Relaxed structures: TiMnCo4

In TiMnCo4, one Co atom in 16 was replaced by Al, Cu or Ru. All runs used one cell of 24 atoms, in which the atoms and the lattice relaxed.

Al substituting for Co in TiMnCo4 (F-43m), 1 in 16, spin-polarized, relaxed in r2SCAN (doubtful):
{"group": "R3m", "cell": {"a": 9.425, "c": 11.593}, "sites": [["Al", "3a", 0, 0, 0.3769], ["Co", "9b", 0.0835, 0.167, 0.545], ["Co", "9b", 0.1675, 0.0838, 0.2072], ["Co", "9b", 0.1686, 0.3372, 0.7085], ["Co", "18c", 0.0003, 0.25, 0.8744], ["Mn", "3a", 0, 0, 0.7529], ["Mn", "9b", 0.1671, 0.3342, 0.0831], ["Ti", "3a", 0, 0, 0.9986], ["Ti", "9b", 0.1702, 0.3405, 0.3313]]}

Al substituting for Co in TiMnCo4 (F-43m), 1 in 16, spin-polarized, relaxed in PBEsol:
{"group": "R3m", "cell": {"a": 9.293, "c": 11.344}, "sites": [["Al", "3a", 0, 0, 0.376], ["Co", "9b", 0.0836, 0.1673, 0.5443], ["Co", "9b", 0.1675, 0.3351, 0.7088], ["Co", "9b", 0.1681, 0.084, 0.2067], ["Co", "18c", 0.0005, 0.2498, 0.8746], ["Mn", "3a", 0, 0, 0.7522], ["Mn", "9b", 0.0016, 0.5008, 0.7501], ["Ti", "3a", 0, 0, 0.9986], ["Ti", "9b", 0.1706, 0.3411, 0.332]]}

Cu substituting for Co in TiMnCo4 (F-43m), 1 in 16, spin-polarized, relaxed in r2SCAN (doubtful):
{"group": "R3m", "cell": {"a": 9.364, "c": 11.658}, "sites": [["Co", "9b", 0.0832, 0.1664, 0.544], ["Co", "9b", 0.1668, 0.0834, 0.2072], ["Co", "9b", 0.1673, 0.3346, 0.7088], ["Co", "18c", 0.0001, 0.2505, 0.8748], ["Cu", "3a", 0, 0, 0.3761], ["Mn", "3a", 0, 0, 0.7518], ["Mn", "9b", 0.1671, 0.3342, 0.084], ["Ti", "3a", 0, 0, 0.9975], ["Ti", "9b", 0.1673, 0.3347, 0.3313]]}

Cu substituting for Co in TiMnCo4 (F-43m), 1 in 16, spin-polarized, relaxed in PBEsol:
{"group": "R3m", "cell": {"a": 9.241, "c": 11.413}, "sites": [["Co", "9b", 0.083, 0.1661, 0.5439], ["Co", "9b", 0.167, 0.0835, 0.2066], ["Co", "9b", 0.1671, 0.3342, 0.7087], ["Co", "18c", 0.0004, 0.2504, 0.8747], ["Cu", "3a", 0, 0, 0.3755], ["Mn", "3a", 0, 0, 0.7518], ["Mn", "9b", 0.0004, 0.5002, 0.7505], ["Ti", "3a", 0, 0, 0.9987], ["Ti", "9b", 0.1677, 0.3355, 0.3324]]}

Ru substituting for Co in TiMnCo4 (F-43m), 1 in 16, spin-polarized, relaxed in r2SCAN (doubtful):
{"group": "R3m", "cell": {"a": 9.422, "c": 11.661}, "sites": [["Co", "9b", 0.0001, 0.5001, 0.3751], ["Co", "9b", 0.0839, 0.1677, 0.547], ["Co", "9b", 0.1688, 0.0844, 0.2029], ["Co", "18c", 0, 0.2505, 0.8748], ["Mn", "3a", 0, 0, 0.7523], ["Mn", "9b", 0.003, 0.5015, 0.7498], ["Ru", "3a", 0, 0, 0.3749], ["Ti", "3a", 0, 0, 0.9973], ["Ti", "9b", 0.0003, 0.5002, 0.0007]]}

Ru substituting for Co in TiMnCo4 (F-43m), 1 in 16, spin-polarized, relaxed in PBEsol:
{"group": "R3m", "cell": {"a": 9.273, "c": 11.441}, "sites": [["Co", "9b", 0.0001, 0.5, 0.3754], ["Co", "9b", 0.0837, 0.1674, 0.5455], ["Co", "9b", 0.1684, 0.0842, 0.2041], ["Co", "18c", 0.0004, 0.25, 0.8749], ["Mn", "3a", 0, 0, 0.7505], ["Mn", "9b", 0.0031, 0.5015, 0.7499], ["Ru", "3a", 0, 0, 0.3759], ["Ti", "3a", 0, 0, 0.9984], ["Ti", "9b", 0.1681, 0.3362, 0.3337]]}
